HoNi2Sb2 (P4/nmm)

The starting structure is Materials Project mp-1079761.

Method
VASP relaxed the atoms and the lattice in PBE, with PBE PAW potentials (Ni_pv, Sb, Ho_3), a 520 eV cutoff, Gaussian smearing of 0.1 eV and 6×6×3 k-points along the computed cell's own vectors. The spins are collinear and spin–orbit coupling is left out, so no moment has an orbital part. An atom's moment is the part within a sphere round it, so the atoms' moments needn't add up to the cell's.

Computing times, on virtual CPUs of a shared Intel Xeon server
Method | k-points | Work | Runs | Total CPU time
PBE (VASP) | 6×6×3 | 1 cell of 10 atoms, relaxed | 5 | 4.3 h
A total includes any relaxation, mostly from another method's geometry, and further runs for band edges, spin states, other properties or references, whose cells and meshes can differ.

The 4f electrons of Ho are frozen in the core, as in Ho³⁺, so no computed moment includes theirs. By Hund's rules the free ion has 10 μB, from spin and orbit together, and a crystal's field can lower that. The PBE formation energy is against the pure elements, each relaxed by the same method, and has no fitted corrections. In a test on known compounds, such values lay typically 0.05 eV per atom from measured enthalpies, and over 0.18 in one case of ten. It doesn't show whether the crystal is stable against other compounds.

Structure
The crystal is tetragonal, P4/nmm (No. 129, origin choice 1), with a = 4.388 Å, c = 10.067 Å. These and the sites are of the conventional cell, and the computed one has 10 atoms.

Element | Site | Position | Spin moment in PBE, without the 4f electrons of Ho (μB)
Ni | 2a | 0, 0, 0 | 0.00
Ni | 2c | 1/2, 0, 0.3706 | 0.00
Sb | 2b | 0, 0, 1/2 | 0.00
Sb | 2c | 1/2, 0, 0.1274 | 0.00
Ho | 2c | 0, 1/2, 0.2309 | 0.00

Results
Property | Method and value
Net spin moment of the 10-atom cell, without the 4f electrons of Ho | PBE gives 0.00 μB
Formation energy | PBE gives −0.542 eV/atom
Volume | PBE gives 19.38 Å³ per atom

In PBE the state given has no atom with a moment of 0.1 μB or more, and no gap or one of under 0.1 eV. Its spins started with sizes of 1.5 μB on Ni. The crystal was first relaxed from a start with parallel spins, and two other patterns of signs were then tried at that geometry. Both ended with much the same moments as the first. An order that wasn't tried may lie lower. The relaxation kept the symmetry of the atoms and their starting spins. Any distortions of under 0.02 Å were then averaged out.